Orthorhombic WMo4C5 from first principles

The starting structure is that of MoC (P-6m2), with 1/5 of the Mo replaced by W in one ordered arrangement.

Structure relaxed by PBEsol in a DFT program. Relaxed separately: the machine-learned potential MACE-MPA-0.

Computing times, on virtual CPUs of a shared Intel Xeon (Granite Rapids) server
Method | k-points | One run
PBEsol | 12×7×7 | 2.2 min on 1 CPU
MACE-MPA-0 | n/a | under 1 s on 1 CPU
One run is the wall time to compute the 10-atom cell from scratch, at fixed geometry with those k-points, plus any analysis of its bands, orbitals and charges, which differs between methods.

The density of states is a broadened average over interpolated bands, and can be 20% or more from the value at the Fermi level itself. The formation energy's elemental references include diamond-cubic C. The k-mesh alone can make changes of about 3% in the density of states, so its trend here is hardly resolved.

The crystal is orthorhombic (Amm2). Its primitive cell in extended XYZ format, in Å:
10
Lattice="2.8101 0 0 0 -7.2348 -2.5047 0 7.2348 -2.5047" pbc="T T T"
C 1.405 0 -4.671
C 1.405 -1.443 -2.174
C 1.405 4.339 -2.17
C 1.405 -4.339 -2.17
C 1.405 1.443 -2.174
Mo 0 -5.785 -3.004
Mo 0 5.785 -3.004
Mo 0 -2.896 -3.006
Mo 0 2.896 -3.006
W 0 0 -3.005

Method | Formation energy (eV/atom) | Volume per atom (Å³) | Bulk modulus (GPa) | Density of states at E_F (states/eV per atom)
PBEsol | −0.232 | 10.18 | n/a | 0.20
MACE-MPA-0 | −0.091 | 10.29 | 387 | n/a

It has no band gap in PBEsol.

At 0 K, MACE-MPA-0 finds no imaginary vibration in a supercell of 40 atoms.